Relaxed structures: BaNiBi2

In BaNiBi2, every Ni atom was replaced by Co, Pd or Ir. Each began in the structure of BaNiBi2, and the atoms and the lattice relaxed within its symmetry.

BaPdBi2 (Cmcm), relaxed in PBEsol (GPAW):
{"group": "Cmcm", "cell": {"a": 4.975, "b": 19.006, "c": 5.091}, "sites": [["Ba", "4c", 0, 0.1078, 0.75], ["Bi", "4c", 0, 0.2517, 0.25], ["Bi", "4c", 0, 0.4553, 0.75], ["Pd", "4c", 0, 0.3133, 0.75]]}

BaPdBi2 (Cmcm), held on the lattice of BaNiBi2, relaxed in PBEsol (GPAW):
{"group": "Cmcm", "cell": {"a": 4.906, "b": 18.322, "c": 4.969}, "sites": [["Ba", "4c", 0, 0.1068, 0.75], ["Bi", "4c", 0, 0.2514, 0.25], ["Bi", "4c", 0, 0.4563, 0.75], ["Pd", "4c", 0, 0.3134, 0.75]]}
